Relaxed structures: MnVC2

Films of MnVC2 with (11-20) faces were cut to different thicknesses. Each has the bulk's composition, and bare surfaces. The in-plane lattice was held at the bulk's, and all atoms relaxed.

The (11-20) surface of MnVC2 (P-6m2), 4.0 Å film, relaxed in PBEsol (VASP) (doubtful):
12
Lattice="5.2831 0 0 0 4.6502 0 0 0 15.6831" pbc="T T F"
C 1.241 0.877 6.625
C 4.042 0.877 6.625
Mn 0 2.237 6.647
V 2.642 2.212 6.562
V 2.642 0.02 7.842
C 1.275 3.109 7.842
C 4.008 3.109 7.842
Mn 0 4.608 7.842
Mn 0 2.237 9.036
C 1.241 0.877 9.058
C 4.042 0.877 9.058
V 2.642 2.212 9.121

The (11-20) surface of MnVC2 (P-6m2), 5.4 Å film, relaxed in PBEsol (VASP) (doubtful):
16
Lattice="5.2831 0 0 0 4.6502 0 0 0 17.0247" pbc="T T F"
V 2.642 2.226 6.522
C 1.252 0.889 6.639
C 4.031 0.889 6.639
Mn 0 2.232 6.66
C 1.265 3.093 7.818
C 4.018 3.093 7.818
V 2.642 4.642 7.797
Mn 0 4.636 7.851
C 1.265 0.768 9.207
C 4.018 0.768 9.207
Mn 0 2.311 9.174
V 2.642 2.317 9.227
C 1.252 3.214 10.386
C 4.031 3.214 10.386
Mn 0 4.557 10.365
V 2.642 4.551 10.502

The (11-20) surface of MnVC2 (P-6m2), 6.7 Å film, relaxed in PBEsol (VASP) (doubtful):
20
Lattice="5.2831 0 0 0 4.6502 0 0 0 18.3663" pbc="T T F"
V 2.642 2.217 6.518
C 1.242 0.895 6.636
C 4.041 0.895 6.636
Mn 0 2.249 6.648
V 2.642 0.006 7.79
C 1.259 3.092 7.821
C 4.024 3.092 7.821
Mn 0 4.625 7.861
C 1.245 0.76 9.183
C 4.039 0.76 9.183
Mn 0 2.331 9.183
V 2.642 2.31 9.183
C 1.259 3.092 10.545
C 4.024 3.092 10.545
Mn 0 4.625 10.505
V 2.642 0.006 10.576
C 1.242 0.895 11.73
C 4.041 0.895 11.73
Mn 0 2.249 11.718
V 2.642 2.217 11.849

The (11-20) surface of MnVC2 (P-6m2), 8.0 Å film, relaxed in PBEsol (VASP) (doubtful):
24
Lattice="5.2831 0 0 0 4.6502 0 0 0 19.7079" pbc="T T F"
V 2.642 2.223 6.515
C 1.243 0.895 6.634
C 4.04 0.895 6.634
Mn 0 2.248 6.649
V 2.642 0.004 7.783
C 1.255 3.09 7.822
C 4.028 3.09 7.822
Mn 0 4.628 7.855
C 1.238 0.767 9.181
C 4.045 0.767 9.181
Mn 0 2.324 9.194
V 2.642 2.319 9.177
C 1.238 3.093 10.526
C 4.045 3.093 10.526
Mn 0 4.649 10.514
V 2.642 4.644 10.53
C 1.255 0.765 11.886
C 4.028 0.765 11.886
Mn 0 2.303 11.853
V 2.642 2.329 11.925
C 1.243 3.22 13.074
C 4.04 3.22 13.074
Mn 0 4.573 13.059
V 2.642 4.548 13.192
